Relaxed structures: HgPNI2

In HgPNI2, every P atom was replaced by As or Sb. Each began in the structure of HgPNI2, and the atoms and the lattice relaxed within its symmetry.

HgPNI2 (Amm2), unstable to distortion according to a learned potential, relaxed in rev-vdW-DF2 (VASP):
{"group": "Amm2", "cell": {"a": 4.005, "b": 11.052, "c": 7.111}, "sites": [["Hg", "2a", 0, 0, 0.0996], ["I", "4e", 0.5, 0.1738, 0.265], ["N", "2a", 0, 0, 0.7902], ["P", "2a", 0, 0, 0.5803]]}

HgAsNI2 (Amm2), unstable to distortion according to a learned potential, relaxed in rev-vdW-DF2 (VASP):
{"group": "Amm2", "cell": {"a": 4.016, "b": 10.978, "c": 7.256}, "sites": [["As", "2a", 0, 0, 0.5733], ["Hg", "2a", 0, 0, 0.0983], ["I", "4e", 0.5, 0.1756, 0.2645], ["N", "2a", 0, 0, 0.7993]]}

HgSbNI2 (Amm2), unstable to distortion according to a learned potential, relaxed in rev-vdW-DF2 (VASP):
{"group": "Amm2", "cell": {"a": 4.042, "b": 10.798, "c": 7.523}, "sites": [["Hg", "2a", 0, 0, 0.0921], ["I", "4e", 0.5, 0.1795, 0.2651], ["N", "2a", 0, 0, 0.812], ["Sb", "2a", 0, 0, 0.5656]]}

HgAsNI2 (Amm2), held on the lattice of HgPNI2, relaxed in rev-vdW-DF2 (VASP):
{"group": "Amm2", "cell": {"a": 4.005, "b": 11.053, "c": 7.111}, "sites": [["As", "2a", 0, 0, 0.5668], ["Hg", "2a", 0, 0, 0.0986], ["I", "4e", 0.5, 0.1751, 0.2686], ["N", "2a", 0, 0, 0.7973]]}
